Relaxed structures: Sn8Ge2S9Se

One point defect at a time was put into Sn8Ge2S9Se: Ge-on-S antisite (site 7 of 9); Sn vacancy (site 5 of 8); S-on-Sn antisite (site 5 of 8). The perfect cell has 40 atoms. Its lattice was held, and the atoms relaxed.

Sn8Ge2S9Se (P1), relaxed in PBEsol:
40
Lattice="0 8.0224 0 0.4866 -4.0112 -6.9873 -16.4581 -2.0056 0.0394" pbc="T T T"
Ge 0.453 0.012 -6.77
Ge 0.453 4.024 -6.77
S -11.155 -2.014 -6.671
S -11.155 1.997 -6.671
Sn -6.095 -2.002 -6.248
Sn -6.095 2.009 -6.248
S -1.107 -2.014 -5.93
S -1.107 1.997 -5.93
Sn -12.895 -3.996 -5.496
Sn -12.895 0.015 -5.496
S -7.824 -4.025 -5.287
S -7.824 -0.013 -5.287
Sn -2.836 0.003 -4.821
Sn -2.836 4.015 -4.821
S -14.702 -2.016 -4.591
S -14.702 1.995 -4.591
Sn -9.591 -2 -4.139
Sn -9.591 2.011 -4.139
S -4.599 -2.014 -3.861
S -4.599 1.998 -3.861
Ge 0.158 -1.973 -3.465
Ge 0.158 2.038 -3.465
S -11.307 -0.012 -3.164
S -11.307 3.999 -3.164
Sn -6.333 0.004 -2.753
Sn -6.333 4.015 -2.753
S -1.328 -0.012 -2.552
S -1.328 3.999 -2.552
Sn -13.082 -1.998 -2.022
Sn -13.082 2.014 -2.022
S -8.112 -2.014 -1.775
S -8.112 1.997 -1.775
Sn -3.068 2.013 -1.347
Sn -3.068 6.024 -1.347
Se -14.929 -0.006 -1.041
Se -14.929 4.005 -1.041
Sn -9.847 0.008 -0.652
Sn -9.847 4.02 -0.652
S -4.815 -0.013 -0.425
S -4.815 3.998 -0.425

A neutral Ge-on-S antisite (site 7 of 9) in Sn8Ge2S9Se (P1), 40-atom cell, relaxed in PBEsol:
40
Lattice="0 8.0224 0 0.4866 -4.0112 -6.9873 -16.4581 -2.0056 0.0394" pbc="T T T"
Ge -15.975 -2 -6.79
Ge -15.97 1.98 -6.722
S -11.224 1.967 -6.652
S -11.132 -2.01 -6.644
Sn -6.163 -2.013 -6.339
Sn -6.069 2.009 -6.281
S -1.133 -2.01 -5.875
S -1.095 2.021 -5.837
Sn -12.865 -4.031 -5.539
Sn -12.842 0.055 -5.543
S -7.861 -0.015 -5.246
S -7.86 3.993 -5.247
Sn -2.874 -0.016 -4.85
Sn -2.845 4.034 -4.835
S -14.734 -2.059 -4.585
S -14.668 1.999 -4.596
Sn -9.592 -2.001 -4.146
Sn -9.537 2.006 -4.12
S -4.518 -1.987 -3.765
S -4.606 1.983 -3.826
Ge 0.193 -1.835 -3.591
Ge 0.119 2.041 -3.545
S -11.352 -0.021 -3.112
S -11.328 4.019 -3.118
Sn -6.388 3.97 -2.753
Sn -6.358 0.034 -2.742
S -1.332 0.02 -2.596
S -1.379 3.932 -2.526
Sn -13.045 -2.007 -2.029
Sn -13.057 1.997 -2.011
Ge -8.095 2 -1.738
S -8.104 6.006 -1.743
Sn -3.053 2.051 -1.413
Sn -3.1 6.03 -1.425
Se -14.926 0.007 -0.99
Se -14.951 4.001 -0.991
Sn -9.766 0.044 -0.681
Sn -9.776 3.971 -0.687
S -4.854 -0.056 -0.393
S -4.826 4.017 -0.422

A neutral Sn vacancy (site 5 of 8) in Sn8Ge2S9Se (P1), 40-atom cell, relaxed in PBEsol:
39
Lattice="0 8.0224 0 0.4866 -4.0112 -6.9873 -16.4581 -2.0056 0.0394" pbc="T T T"
Ge -15.839 2.004 -6.902
Ge 0.461 -0.067 -6.811
S -11.161 2.036 -6.623
S -11.028 -1.957 -6.529
Sn -6.145 -2.036 -6.259
Sn -6.17 2.014 -6.282
S -1.147 1.902 -5.856
S -1.095 -1.889 -5.847
Sn -12.917 -4.074 -5.507
Sn -12.922 0.004 -5.523
S -7.768 -4.02 -5.297
S -7.859 0.08 -5.278
Sn -2.817 -0.018 -4.873
Sn -2.823 3.968 -4.844
S -14.65 2.047 -4.7
S -14.675 -1.956 -4.561
Sn -9.688 -2.004 -4.164
Sn -9.684 1.976 -4.117
S -4.617 -2.046 -3.794
S -4.534 2.094 -3.765
Ge 0.186 1.83 -3.527
Ge 0.143 5.959 -3.531
S -11.268 -0.014 -3.155
S -11.343 4.061 -3.146
Sn -6.376 -0.028 -2.751
Sn -6.335 4.026 -2.778
S -1.301 0.001 -2.628
S -1.34 4.102 -2.536
Sn -13.1 -2.051 -2.034
S -8.003 -1.938 -1.654
S -8.132 2.011 -1.72
Sn -3.121 1.998 -1.4
Sn -3.069 5.959 -1.376
Se -14.906 -0.013 -1.006
Se -14.874 4.042 -1.007
Sn -9.919 0.04 -0.68
Sn -9.933 3.959 -0.651
S -4.771 4.017 -0.452
S -4.846 0.08 -0.408

A neutral S-on-Sn antisite (site 5 of 8) in Sn8Ge2S9Se (P1), 40-atom cell, relaxed in PBEsol:
40
Lattice="0 8.0224 0 0.4866 -4.0112 -6.9873 -16.4581 -2.0056 0.0394" pbc="T T T"
Ge 0.418 -0.014 -6.738
S -11.142 1.961 -6.671
Ge -15.989 2.029 -6.645
S -10.906 -2.038 -6.45
Sn -6.125 2.015 -6.282
Sn -6.124 -1.998 -6.242
S -0.995 -2.068 -6.003
S -1.035 2.066 -6.022
Sn -12.842 -3.984 -5.458
Sn -12.872 0.012 -5.475
S -7.823 0.006 -5.288
S -7.812 3.972 -5.296
Sn -2.858 0.016 -4.841
Sn -2.881 4.001 -4.839
S -14.701 1.97 -4.677
S -14.685 -2.059 -4.613
Sn -9.627 -2.004 -4.124
Sn -9.644 2.006 -4.091
S -4.574 -2.004 -3.911
S -4.474 1.97 -3.867
Ge 0.158 -1.925 -3.541
Ge 0.155 2.104 -3.513
S -11.36 -0.029 -3.169
S -11.361 4.018 -3.156
Sn -6.365 -0.022 -2.729
S -1.296 -0.028 -2.658
Sn -6.361 4.028 -2.728
S -1.332 3.977 -2.619
Sn -12.953 -1.997 -2.075
S -8.119 1.979 -1.786
S -7.946 5.982 -1.677
S -13.706 2.062 -1.641
Sn -3.088 2.031 -1.417
Sn -3.068 6.053 -1.388
Se -14.898 0.147 -1.128
Se -14.932 3.908 -1.109
Sn -9.87 0.043 -0.593
Sn -9.869 3.974 -0.589
S -4.804 -0.019 -0.459
S -4.778 3.988 -0.476
